Relaxed structures: Ga2SiTe

In Ga2SiTe, one Si atom in 8 was replaced by P, Ge or As. All runs used one cell of 32 atoms, in which the atoms and the lattice relaxed.

Ga2SiTe (I-42d), relaxed in r2SCAN+SOC:
{"group": "I-42d", "cell": {"a": 5.915, "c": 11.809}, "sites": [["Ga", "8d", 0.1997, 0.25, 0.125], ["Si", "4a", 0, 0, 0], ["Te", "4b", 0, 0, 0.5]]}

P substituting for Si in Ga2SiTe (I-42d), 1 in 8, relaxed in r2SCAN:
{"group": "I-4", "cell": {"a": 8.398, "c": 23.361}, "sites": [["Ga", "8g", 0.0237, 0.2268, 0.5615], ["Ga", "8g", 0.0249, 0.7242, 0.3126], ["Ga", "8g", 0.0251, 0.7252, 0.8121], ["Ga", "8g", 0.0272, 0.2214, 0.0638], ["P", "2d", 0, 0.5, 0.75], ["Si", "2a", 0, 0, 0], ["Si", "2b", 0, 0, 0.5], ["Si", "2c", 0, 0.5, 0.25], ["Si", "8g", 0.2455, 0.2496, 0.6255], ["Te", "4e", 0, 0, 0.2506], ["Te", "4f", 0, 0.5, 0.0023], ["Te", "8g", 0.2487, 0.7488, 0.6258]]}

P substituting for Si in Ga2SiTe (I-42d), 1 in 8, relaxed in PBEsol:
{"group": "I-4", "cell": {"a": 8.364, "c": 23.292}, "sites": [["Ga", "8g", 0.0227, 0.2278, 0.5613], ["Ga", "8g", 0.0241, 0.7248, 0.3126], ["Ga", "8g", 0.0247, 0.7256, 0.8121], ["Ga", "8g", 0.0264, 0.2218, 0.064], ["P", "2d", 0, 0.5, 0.75], ["Si", "2a", 0, 0, 0], ["Si", "2b", 0, 0, 0.5], ["Si", "2c", 0, 0.5, 0.25], ["Si", "8g", 0.2452, 0.2495, 0.6254], ["Te", "4e", 0, 0, 0.2507], ["Te", "4f", 0, 0.5, 0.0026], ["Te", "8g", 0.2486, 0.7487, 0.6258]]}

P substituting for Si in Ga2SiTe (I-42d), 1 in 8, relaxed in r2SCAN+SOC:
{"group": "I-4", "cell": {"a": 8.399, "c": 23.367}, "sites": [["Ga", "8g", 0.0239, 0.2267, 0.5615], ["Ga", "8g", 0.0249, 0.7241, 0.3126], ["Ga", "8g", 0.0251, 0.7252, 0.8121], ["Ga", "8g", 0.0273, 0.2213, 0.0638], ["P", "2d", 0, 0.5, 0.75], ["Si", "2a", 0, 0, 0], ["Si", "2b", 0, 0, 0.5], ["Si", "2c", 0, 0.5, 0.25], ["Si", "8g", 0.2456, 0.2497, 0.6255], ["Te", "4e", 0, 0, 0.2506], ["Te", "4f", 0, 0.5, 0.0023], ["Te", "8g", 0.2487, 0.7488, 0.6258]]}

P substituting for Si in Ga2SiTe (I-42d), 1 in 8, relaxed in HSE06:
{"group": "I-4", "cell": {"a": 8.407, "c": 23.453}, "sites": [["Ga", "8g", 0.0232, 0.2275, 0.5615], ["Ga", "8g", 0.0242, 0.7249, 0.3125], ["Ga", "8g", 0.0252, 0.7262, 0.8115], ["Ga", "8g", 0.0272, 0.2217, 0.0638], ["P", "2d", 0, 0.5, 0.75], ["Si", "2a", 0, 0, 0], ["Si", "2b", 0, 0, 0.5], ["Si", "2c", 0, 0.5, 0.25], ["Si", "8g", 0.2454, 0.2497, 0.6256], ["Te", "4e", 0, 0, 0.2506], ["Te", "4f", 0, 0.5, 0.0023], ["Te", "8g", 0.2483, 0.251, 0.874]]}

Ge substituting for Si in Ga2SiTe (I-42d), 1 in 8, relaxed in r2SCAN:
{"group": "I-4", "cell": {"a": 8.373, "c": 23.641}, "sites": [["Ga", "8g", 0.0249, 0.2246, 0.5626], ["Ga", "8g", 0.025, 0.2256, 0.0621], ["Ga", "8g", 0.0251, 0.7246, 0.3125], ["Ga", "8g", 0.0253, 0.7275, 0.8132], ["Ge", "2d", 0, 0.5, 0.75], ["Si", "2a", 0, 0, 0], ["Si", "2b", 0, 0, 0.5], ["Si", "2c", 0, 0.5, 0.25], ["Si", "8g", 0.2492, 0.7495, 0.3753], ["Te", "4e", 0, 0, 0.2501], ["Te", "4f", 0, 0.5, 0.5005], ["Te", "8g", 0.2494, 0.7494, 0.1248]]}

Ge substituting for Si in Ga2SiTe (I-42d), 1 in 8, relaxed in PBEsol:
{"group": "I-4", "cell": {"a": 8.342, "c": 23.554}, "sites": [["Ga", "8g", 0.0241, 0.2253, 0.5626], ["Ga", "8g", 0.0244, 0.2263, 0.0621], ["Ga", "8g", 0.0244, 0.7253, 0.3125], ["Ga", "8g", 0.0246, 0.7284, 0.8133], ["Ge", "2d", 0, 0.5, 0.75], ["Si", "2a", 0, 0, 0], ["Si", "2b", 0, 0, 0.5], ["Si", "2c", 0, 0.5, 0.25], ["Si", "8g", 0.249, 0.7495, 0.3754], ["Te", "4e", 0, 0, 0.2501], ["Te", "4f", 0, 0.5, 0.5006], ["Te", "8g", 0.2493, 0.7494, 0.1248]]}

Ge substituting for Si in Ga2SiTe (I-42d), 1 in 8, relaxed in r2SCAN+SOC:
{"group": "I-4", "cell": {"a": 8.374, "c": 23.644}, "sites": [["Ga", "8g", 0.025, 0.2246, 0.5626], ["Ga", "8g", 0.0251, 0.2255, 0.0621], ["Ga", "8g", 0.0252, 0.7245, 0.3125], ["Ga", "8g", 0.0254, 0.7275, 0.8132], ["Ge", "2d", 0, 0.5, 0.75], ["Si", "2a", 0, 0, 0], ["Si", "2b", 0, 0, 0.5], ["Si", "2c", 0, 0.5, 0.25], ["Si", "8g", 0.2492, 0.7495, 0.3753], ["Te", "4e", 0, 0, 0.2501], ["Te", "4f", 0, 0.5, 0.5005], ["Te", "8g", 0.2494, 0.7494, 0.1248]]}

Ge substituting for Si in Ga2SiTe (I-42d), 1 in 8, relaxed in HSE06:
{"group": "I-4", "cell": {"a": 8.385, "c": 23.743}, "sites": [["Ga", "8g", 0.0245, 0.2251, 0.5626], ["Ga", "8g", 0.0245, 0.2261, 0.0621], ["Ga", "8g", 0.0247, 0.725, 0.3125], ["Ga", "8g", 0.0248, 0.7281, 0.8133], ["Ge", "2d", 0, 0.5, 0.75], ["Si", "2a", 0, 0, 0], ["Si", "2b", 0, 0, 0.5], ["Si", "2c", 0, 0.5, 0.25], ["Si", "8g", 0.2492, 0.7494, 0.3753], ["Te", "4e", 0, 0, 0.2501], ["Te", "4f", 0, 0.5, 0.5005], ["Te", "8g", 0.2494, 0.2506, 0.3752]]}

As substituting for Si in Ga2SiTe (I-42d), 1 in 8, relaxed in r2SCAN:
{"group": "I-4", "cell": {"a": 8.415, "c": 23.461}, "sites": [["As", "2d", 0, 0.5, 0.75], ["Ga", "8g", 0.0241, 0.2258, 0.5617], ["Ga", "8g", 0.0245, 0.7322, 0.8144], ["Ga", "8g", 0.0254, 0.7233, 0.3125], ["Ga", "8g", 0.027, 0.2233, 0.0626], ["Si", "2a", 0, 0, 0], ["Si", "2b", 0, 0, 0.5], ["Si", "2c", 0, 0.5, 0.25], ["Si", "8g", 0.2476, 0.2479, 0.6246], ["Te", "4e", 0, 0, 0.2508], ["Te", "4f", 0, 0.5, 0.0008], ["Te", "8g", 0.2493, 0.2503, 0.375]]}

As substituting for Si in Ga2SiTe (I-42d), 1 in 8, relaxed in PBEsol:
{"group": "I-4", "cell": {"a": 8.38, "c": 23.407}, "sites": [["As", "2d", 0, 0.5, 0.75], ["Ga", "8g", 0.0231, 0.2266, 0.5616], ["Ga", "8g", 0.024, 0.7328, 0.8144], ["Ga", "8g", 0.0245, 0.724, 0.3126], ["Ga", "8g", 0.0263, 0.2237, 0.0627], ["Si", "2a", 0, 0, 0], ["Si", "2b", 0, 0, 0.5], ["Si", "2c", 0, 0.5, 0.25], ["Si", "8g", 0.2472, 0.2477, 0.6246], ["Te", "4e", 0, 0, 0.2509], ["Te", "4f", 0, 0.5, 0.001], ["Te", "8g", 0.2492, 0.2503, 0.3751]]}

As substituting for Si in Ga2SiTe (I-42d), 1 in 8, relaxed in r2SCAN+SOC:
{"group": "I-4", "cell": {"a": 8.416, "c": 23.475}, "sites": [["As", "2d", 0, 0.5, 0.75], ["Ga", "8g", 0.0242, 0.2257, 0.5617], ["Ga", "8g", 0.0244, 0.7322, 0.8144], ["Ga", "8g", 0.0255, 0.7232, 0.3125], ["Ga", "8g", 0.0271, 0.2233, 0.0626], ["Si", "2a", 0, 0, 0], ["Si", "2b", 0, 0, 0.5], ["Si", "2c", 0, 0.5, 0.25], ["Si", "8g", 0.2476, 0.248, 0.6246], ["Te", "4e", 0, 0, 0.2508], ["Te", "4f", 0, 0.5, 0.0008], ["Te", "8g", 0.2492, 0.2503, 0.375]]}
